Relaxed structures: Nb16CuRh15

A second Cu atom was put on Rh sites at different distances from the first, in Cu-doped NbRh. All runs used one cell of 32 atoms, in which the atoms and the lattice relaxed.

Nb16CuRh15 (I4/mmm), relaxed in r2SCAN:
{"group": "I4/mmm", "cell": {"a": 8.036, "c": 15.44}, "sites": [["Cu", "2a", 0, 0, 0], ["Nb", "16n", 0, 0.248, 0.3747], ["Nb", "16n", 0, 0.2523, 0.1252], ["Rh", "2b", 0, 0, 0.5], ["Rh", "4c", 0, 0.5, 0], ["Rh", "4d", 0, 0.5, 0.25], ["Rh", "4e", 0, 0, 0.2478], ["Rh", "8f", 0.25, 0.25, 0.25], ["Rh", "8h", 0.2468, 0.2468, 0]]}

Nb16CuRh15 (I4/mmm), relaxed in PBEsol:
{"group": "I4/mmm", "cell": {"a": 7.976, "c": 15.368}, "sites": [["Cu", "2a", 0, 0, 0], ["Nb", "16n", 0, 0.2488, 0.3748], ["Nb", "16n", 0, 0.2516, 0.1252], ["Rh", "2b", 0, 0, 0.5], ["Rh", "4c", 0, 0.5, 0], ["Rh", "4d", 0, 0.5, 0.25], ["Rh", "4e", 0, 0, 0.2488], ["Rh", "8f", 0.25, 0.25, 0.25], ["Rh", "8h", 0.247, 0.247, 0]]}

Nb16CuRh15 (I4/mmm), relaxed in r2SCAN+D3(BJ):
{"group": "I4/mmm", "cell": {"a": 7.993, "c": 15.373}, "sites": [["Cu", "2a", 0, 0, 0], ["Nb", "16n", 0, 0.2481, 0.3748], ["Nb", "16n", 0, 0.2521, 0.1252], ["Rh", "2b", 0, 0, 0.5], ["Rh", "4c", 0, 0.5, 0], ["Rh", "4d", 0, 0.5, 0.25], ["Rh", "4e", 0, 0, 0.248], ["Rh", "8f", 0.25, 0.25, 0.25], ["Rh", "8h", 0.2468, 0.2468, 0]]}

Nb8CuRh7 (Fmmm), close pair, relaxed in r2SCAN:
{"group": "Fmmm", "cell": {"a": 11.297, "b": 11.351, "c": 15.507}, "sites": [["Cu", "8h", 0, 0.1246, 0.5], ["Nb", "16n", 0.1235, 0, 0.1252], ["Nb", "16n", 0.1268, 0, 0.3744], ["Nb", "32p", 0.1251, 0.2474, 0.1256], ["Rh", "8h", 0, 0.1267, 0], ["Rh", "16k", 0.25, 0.1248, 0.25], ["Rh", "16m", 0, 0.125, 0.2522], ["Rh", "16o", 0.2453, 0.1251, 0.5]]}

Nb8CuRh7 (Fmmm), close pair, relaxed in PBEsol:
{"group": "Fmmm", "cell": {"a": 11.218, "b": 11.266, "c": 15.427}, "sites": [["Cu", "8h", 0, 0.1248, 0.5], ["Nb", "16n", 0.124, 0, 0.1251], ["Nb", "16n", 0.1263, 0, 0.3745], ["Nb", "32p", 0.1251, 0.2483, 0.1255], ["Rh", "8h", 0, 0.1267, 0], ["Rh", "16k", 0.25, 0.1247, 0.25], ["Rh", "16m", 0, 0.125, 0.2514], ["Rh", "16o", 0.2458, 0.1251, 0.5]]}

Nb8CuRh7 (Fmmm), close pair, relaxed in r2SCAN+D3(BJ):
{"group": "Fmmm", "cell": {"a": 11.237, "b": 11.286, "c": 15.441}, "sites": [["Cu", "8h", 0, 0.1243, 0.5], ["Nb", "16n", 0.1237, 0, 0.1252], ["Nb", "16n", 0.1264, 0, 0.3745], ["Nb", "32p", 0.125, 0.2479, 0.1254], ["Rh", "8h", 0, 0.1268, 0], ["Rh", "16k", 0.25, 0.1248, 0.25], ["Rh", "16m", 0, 0.1251, 0.2519], ["Rh", "16o", 0.2455, 0.125, 0.5]]}

Nb8CuRh7 (I4/mmm), middle pair, relaxed in r2SCAN:
{"group": "I4/mmm", "cell": {"a": 8.007, "c": 15.494}, "sites": [["Cu", "4e", 0, 0, 0.1238], ["Nb", "8i", 0, 0.2515, 0], ["Nb", "8j", 0, 0.2482, 0.5], ["Nb", "16n", 0, 0.2508, 0.25], ["Rh", "4e", 0, 0, 0.3735], ["Rh", "8g", 0, 0.5, 0.125], ["Rh", "16m", 0.2472, 0.2472, 0.1251]]}

Nb8CuRh7 (I4/mmm), middle pair, relaxed in PBEsol:
{"group": "I4/mmm", "cell": {"a": 7.947, "c": 15.423}, "sites": [["Cu", "4e", 0, 0, 0.1242], ["Nb", "8i", 0, 0.2509, 0], ["Nb", "8j", 0, 0.2488, 0.5], ["Nb", "16n", 0, 0.2507, 0.2502], ["Rh", "4e", 0, 0, 0.3741], ["Rh", "8g", 0, 0.5, 0.125], ["Rh", "16m", 0.2474, 0.2474, 0.1251]]}

Nb8CuRh7 (I4/mmm), middle pair, relaxed in r2SCAN+D3(BJ):
{"group": "I4/mmm", "cell": {"a": 7.964, "c": 15.423}, "sites": [["Cu", "4e", 0, 0, 0.1241], ["Nb", "8i", 0, 0.2509, 0], ["Nb", "8j", 0, 0.2486, 0.5], ["Nb", "16n", 0, 0.2507, 0.25], ["Rh", "4e", 0, 0, 0.3738], ["Rh", "8g", 0, 0.5, 0.1249], ["Rh", "16m", 0.2473, 0.2473, 0.1251]]}

Nb8CuRh7 (C2/m), far pair, relaxed in r2SCAN:
{"group": "C2/m", "cell": {"a": 9.601, "b": 11.315, "c": 4.801, "beta": 107.72}, "sites": [["Cu", "2c", 0, 0, 0.5], ["Nb", "4g", 0, 0.1269, 0], ["Nb", "4g", 0, 0.3767, 0], ["Nb", "8j", 0.2482, 0.3748, 0.4961], ["Rh", "2d", 0, 0.5, 0.5], ["Rh", "4e", 0.25, 0.25, 0], ["Rh", "4h", 0, 0.2468, 0.5], ["Rh", "4i", 0.2453, 0, 0.9984]]}

Nb8CuRh7 (C2/m), far pair, relaxed in PBEsol:
{"group": "C2/m", "cell": {"a": 9.545, "b": 11.231, "c": 4.774, "beta": 107.88}, "sites": [["Cu", "2c", 0, 0, 0.5], ["Nb", "4g", 0, 0.1265, 0], ["Nb", "4g", 0, 0.3762, 0], ["Nb", "8j", 0.2487, 0.3748, 0.4977], ["Rh", "2d", 0, 0.5, 0.5], ["Rh", "4e", 0.25, 0.25, 0], ["Rh", "4h", 0, 0.2469, 0.5], ["Rh", "4i", 0.2461, 0, 0.9967]]}

Nb8CuRh7 (C2/m), far pair, relaxed in r2SCAN+D3(BJ):
{"group": "C2/m", "cell": {"a": 9.555, "b": 11.252, "c": 4.779, "beta": 107.77}, "sites": [["Cu", "2c", 0, 0, 0.5], ["Nb", "4g", 0, 0.1267, 0], ["Nb", "4g", 0, 0.3766, 0], ["Nb", "8j", 0.2484, 0.3749, 0.4967], ["Rh", "2d", 0, 0.5, 0.5], ["Rh", "4e", 0.25, 0.25, 0], ["Rh", "4h", 0, 0.2467, 0.5], ["Rh", "4i", 0.2454, 0, 0.9976]]}
